Relaxed structures: SnSi3O8

In SnSi3O8, a fraction x of the Si atoms was replaced by Ge. Every composition used one cell of 12 atoms with 3 of these sites, and the atoms and the lattice relaxed.

SnSi3O8 (C2), relaxed in LDA (SIESTA):
{"group": "C2", "cell": {"a": 6.686, "b": 6.651, "c": 6.874, "beta": 90.17}, "sites": [["O", "4c", 0.012, 0.6945, 0.7551], ["O", "4c", 0.0334, 0.2946, 0.8054], ["O", "4c", 0.1921, 0.0196, 0.0439], ["O", "4c", 0.2305, 0.9992, 0.443], ["Si", "2a", 0, 0.1604, 0], ["Si", "4c", 0.1598, 0.5, 0.77], ["Sn", "2b", 0, 0.8238, 0.5]]}

SnSi2GeO8 (P1), relaxed in LDA (SIESTA) (doubtful: it relaxed to a cell whose proportions differ from the given one's by over 8%):
12
Lattice="3.3399 -3.3504 0.016 3.211 3.2206 -0.0007 0.0172 -0.0168 7.1504" pbc="T T T"
O 5.253 -0.224 0.157
O 3.364 1.386 1.375
Ge 4.308 -0.076 1.622
O 3.248 -1.49 1.807
O 5.018 -0.176 3.256
Sn 3.381 -2.191 3.645
O 1.558 -0.031 4.049
O 3.229 -1.388 5.42
Si 2.29 -0.061 5.515
O 3.159 1.29 5.763
O 1.352 -0.117 6.843
Si 3.256 2.188 7.117

SnGe3O8 (C2), relaxed in r2SCAN (our DFT code):
{"group": "C2", "cell": {"a": 7.031, "b": 7.026, "c": 7.438, "beta": 90.23}, "sites": [["Ge", "2a", 0, 0.1673, 0], ["Ge", "4c", 0.1664, 0.5002, 0.7639], ["O", "4c", 0.0208, 0.6988, 0.7325], ["O", "4c", 0.0281, 0.2969, 0.8013], ["O", "4c", 0.1966, 0.0217, 0.0408], ["O", "4c", 0.2175, 0.9868, 0.4436], ["Sn", "2b", 0, 0.8241, 0.5]]}
